Relaxed structures: Fe3Pt

In Fe3Pt, one Pt atom in 8 was replaced by Ni, Pd or Au. All runs used one cell of 32 atoms, in which the atoms and the lattice relaxed.

Fe3Pt (Pm-3m), spin-polarized, relaxed in r2SCAN+rVV10:
{"group": "Pm-3m", "cell": {"a": 3.73}, "sites": [["Fe", "3c", 0, 0.5, 0.5], ["Pt", "1a", 0, 0, 0]]}

Ni substituting for Pt in Fe3Pt (Pm-3m), 1 in 8, spin-polarized, relaxed in r2SCAN:
{"group": "Pm-3m", "cell": {"a": 7.456}, "sites": [["Fe", "12i", 0, 0.2448, 0.2448], ["Fe", "12j", 0.2488, 0.2488, 0.5], ["Ni", "1a", 0, 0, 0], ["Pt", "1b", 0.5, 0.5, 0.5], ["Pt", "3c", 0, 0.5, 0.5], ["Pt", "3d", 0, 0, 0.5]]}

Ni substituting for Pt in Fe3Pt (Pm-3m), 1 in 8, spin-polarized, relaxed in PBEsol:
{"group": "Pm-3m", "cell": {"a": 7.317}, "sites": [["Fe", "12i", 0, 0.2451, 0.2451], ["Fe", "12j", 0.249, 0.249, 0.5], ["Ni", "1a", 0, 0, 0], ["Pt", "1b", 0.5, 0.5, 0.5], ["Pt", "3c", 0, 0.5, 0.5], ["Pt", "3d", 0, 0, 0.5]]}

Ni substituting for Pt in Fe3Pt (Pm-3m), 1 in 8, spin-polarized, relaxed in r2SCAN+rVV10:
{"group": "Pm-3m", "cell": {"a": 7.428}, "sites": [["Fe", "12i", 0, 0.2447, 0.2447], ["Fe", "12j", 0.2488, 0.2488, 0.5], ["Ni", "1a", 0, 0, 0], ["Pt", "1b", 0.5, 0.5, 0.5], ["Pt", "3c", 0, 0.5, 0.5], ["Pt", "3d", 0, 0, 0.5]]}

Pd substituting for Pt in Fe3Pt (Pm-3m), 1 in 8, spin-polarized, relaxed in r2SCAN:
{"group": "Pm-3m", "cell": {"a": 7.485}, "sites": [["Fe", "12i", 0, 0.2495, 0.2495], ["Fe", "12j", 0.2501, 0.2501, 0.5], ["Pd", "1a", 0, 0, 0], ["Pt", "1b", 0.5, 0.5, 0.5], ["Pt", "3c", 0, 0.5, 0.5], ["Pt", "3d", 0, 0, 0.5]]}

Pd substituting for Pt in Fe3Pt (Pm-3m), 1 in 8, spin-polarized, relaxed in PBEsol:
{"group": "Pm-3m", "cell": {"a": 7.346}, "sites": [["Fe", "12i", 0, 0.2497, 0.2497], ["Fe", "12j", 0.2501, 0.2501, 0.5], ["Pd", "1a", 0, 0, 0], ["Pt", "1b", 0.5, 0.5, 0.5], ["Pt", "3c", 0, 0.5, 0.5], ["Pt", "3d", 0, 0, 0.5]]}

Pd substituting for Pt in Fe3Pt (Pm-3m), 1 in 8, spin-polarized, relaxed in r2SCAN+rVV10:
{"group": "Pm-3m", "cell": {"a": 7.458}, "sites": [["Fe", "12i", 0, 0.2495, 0.2495], ["Fe", "12j", 0.25, 0.25, 0.5], ["Pd", "1a", 0, 0, 0], ["Pt", "1b", 0.5, 0.5, 0.5], ["Pt", "3c", 0, 0.5, 0.5], ["Pt", "3d", 0, 0, 0.5]]}

Au substituting for Pt in Fe3Pt (Pm-3m), 1 in 8, spin-polarized, relaxed in r2SCAN:
{"group": "Pm-3m", "cell": {"a": 7.495}, "sites": [["Au", "1a", 0, 0, 0], ["Fe", "12i", 0, 0.2513, 0.2513], ["Fe", "12j", 0.2504, 0.2504, 0.5], ["Pt", "1b", 0.5, 0.5, 0.5], ["Pt", "3c", 0, 0.5, 0.5], ["Pt", "3d", 0, 0, 0.5]]}

Au substituting for Pt in Fe3Pt (Pm-3m), 1 in 8, spin-polarized, relaxed in PBEsol:
{"group": "Pm-3m", "cell": {"a": 7.356}, "sites": [["Au", "1a", 0, 0, 0], ["Fe", "12i", 0, 0.2515, 0.2515], ["Fe", "12j", 0.2504, 0.2504, 0.5], ["Pt", "1b", 0.5, 0.5, 0.5], ["Pt", "3c", 0, 0.5, 0.5], ["Pt", "3d", 0, 0, 0.5]]}

Au substituting for Pt in Fe3Pt (Pm-3m), 1 in 8, spin-polarized, relaxed in r2SCAN+rVV10:
{"group": "Pm-3m", "cell": {"a": 7.468}, "sites": [["Au", "1a", 0, 0, 0], ["Fe", "12i", 0, 0.2512, 0.2512], ["Fe", "12j", 0.2503, 0.2503, 0.5], ["Pt", "1b", 0.5, 0.5, 0.5], ["Pt", "3c", 0, 0.5, 0.5], ["Pt", "3d", 0, 0, 0.5]]}
